Relaxed structures: Ti2O3

The crystal structure of Ti2O3 was changed from Pnma to R-3c or P-31c. The composition was held, and the atoms and the lattice relaxed within each structure's symmetry.

Ti2O3 (P-31c), spin-polarized, relaxed in PBE (Quantum ESPRESSO):
{"group": "P-31c", "cell": {"a": 5.097, "c": 9.739}, "sites": [["O", "12i", 0.0248, 0.3486, 0.3821], ["Ti", "2b", 0, 0, 0], ["Ti", "2c", "1/3", "2/3", 0.25], ["Ti", "4f", "1/3", "2/3", 0.5212]]}
